Crystal record: Sr4TiRuO8 (Cmmm)

This crystal was modelled from Sr2TiO4 (I4/mmm) by replacing 50% of the Ti by Ru in an ordered pattern.

Structure relaxed by r2SCAN in the program VASP. Relaxed separately: PBEsol (Quantum ESPRESSO) and the machine-learned potential SevenNet-l3i5.

Computing times, on virtual CPUs of a shared Intel Xeon server
Method | k-points | One run
r2SCAN (VASP) | 6×6×6 | not given
PBEsol (Quantum ESPRESSO) | 6×6×6 | 3.1 min on 16 CPUs
HSE06 (VASP) | 6×6×6 | not given
SevenNet-l3i5 | n/a | 1.1 s on 1 CPU
PBEsol+DMFT (w2dynamics) | 6×6×6 | not given
One run is the wall time to compute the 14-atom cell from scratch, at fixed geometry with those k-points, plus any analysis of its bands, orbitals and charges, which differs between methods. HSE06 (VASP) takes its exact exchange from every second k-point along each axis. DMFT's k-points and times are for primitive cells, which can have fewer atoms, and one run covers its bands and all the iterations of its loop.

r2SCAN tends to overstate a metal's moments. r2SCAN often misses the gap of magnetic compounds like this one. The spins were started parallel, and another order may lie lower. A review of the runs doubts the band gap from PBEsol+DMFT (w2dynamics), as the run may have ended in a false, metastable or unconverged electronic or spin state.

{"space_group": "Cmmm (No. 65)", "abc_angstrom": [5.561, 12.49, 5.559], "angles": [90, 90, 90], "sites": [["O", "8o", 0.2537, 0, 0.2528], ["O", "4i", 0, 0.1587, 0], ["O", "4j", 0, 0.3405, 0.5], ["Ru", "2a", 0, 0, 0], ["Ti", "2c", 0, 0.5, 0.5], ["Sr", "4i", 0, 0.3574, 0], ["Sr", "4j", 0, 0.1434, 0.5]]}

Formation energy (eV/atom): r2SCAN gives −2.896, PBEsol gives −2.696, SevenNet-l3i5 gives −2.572
Spin moment per atom (μB): r2SCAN gives 0.14, PBEsol gives 0.14
Volume per atom (Å³): r2SCAN gives 13.79, PBEsol gives 13.42, SevenNet-l3i5 gives 14.05
Bulk modulus (GPa): SevenNet-l3i5 gives 125

It has no band gap in r2SCAN, and the states at the Fermi level are mainly Ru d and O p. Dynamical mean-field theory (PBEsol+DMFT in w2dynamics; U = 4.8 eV and J = 0.62 eV on Ru d; a static U of 8 eV on O p) describes the paramagnet at 600 K. Such results depend on U and J, and a gap is typically 0.6 eV off. The paramagnet is an insulator, whose states are 71% Ru d just below the gap and 75% just above. It has a gap of about 0.5 eV and unscreened d moments of up to 1.7 μB.

At 0 K, SevenNet-l3i5 finds no imaginary vibration at the zone centre. Its r2SCAN energy of mixing from Sr2TiO4 and Sr2RuO4 in the I4/mmm structure is −19 meV/atom.